Relaxed structures: NbWGeSi3

One point defect at a time was put into NbWGeSi3: Si vacancy (next to 3 Ge, 3 Nb, 2 Si and 2 W); Ge-on-W antisite. The perfect cell has 36 atoms. Its lattice was held, and the atoms relaxed.

A neutral Si vacancy (next to 3 Ge, 3 Nb, 2 Si and 2 W) in NbWGeSi3 (Amm2), 36-atom cell, relaxed in PBEsol (GPAW):
{"group": "Imm2", "cell": {"a": 9.218, "b": 13.812, "c": 8.074}, "sites": [["Ge", "2a", 0, 0, 0.4055], ["Ge", "2b", 0, 0.5, 0.9186], ["Ge", "4d", 0, 0.1622, 0.9195], ["Ge", "4d", 0, 0.3336, 0.4181], ["Nb", "2a", 0, 0, 0.7438], ["Nb", "2b", 0, 0.5, 0.2509], ["Nb", "4d", 0, 0.168, 0.25], ["Nb", "4d", 0, 0.3319, 0.7509], ["Si", "2b", 0, 0.5, 0.5831], ["Si", "4c", 0.2475, 0, 0.9176], ["Si", "4c", 0.2485, 0, 0.585], ["Si", "4d", 0, 0.1655, 0.5827], ["Si", "4d", 0, 0.3332, 0.0834], ["Si", "8e", 0.2472, 0.1632, 0.0875], ["Si", "8e", 0.2497, 0.3328, 0.916], ["W", "4c", 0.2407, 0.5, 0.7507], ["W", "8e", 0.2494, 0.3329, 0.2461]]}

A neutral Ge-on-W antisite in NbWGeSi3 (Amm2), 36-atom cell, relaxed in PBEsol (GPAW):
{"group": "Imm2", "cell": {"a": 9.218, "b": 13.812, "c": 8.074}, "sites": [["Ge", "2a", 0, 0, 0.9917], ["Ge", "4c", 0.2436, 0.5, 0.6707], ["Ge", "8e", 0.2493, 0.3326, 0.1685], ["Nb", "4c", 0.2491, 0, 0.5009], ["Nb", "8e", 0.2486, 0.1657, 0.0003], ["Si", "2a", 0, 0, 0.3456], ["Si", "2a", 0, 0, 0.6545], ["Si", "2b", 0, 0.5, 0.1635], ["Si", "2b", 0, 0.5, 0.8384], ["Si", "4c", 0.2387, 0.5, 0.3309], ["Si", "4d", 0, 0.1736, 0.169], ["Si", "4d", 0, 0.1742, 0.8334], ["Si", "4d", 0, 0.3344, 0.3371], ["Si", "4d", 0, 0.3348, 0.6651], ["Si", "8e", 0.2492, 0.3329, 0.8333], ["W", "2b", 0, 0.5, 0.4965], ["W", "4d", 0, 0.1677, 0.4969], ["W", "4d", 0, 0.3345, 0.9969]]}
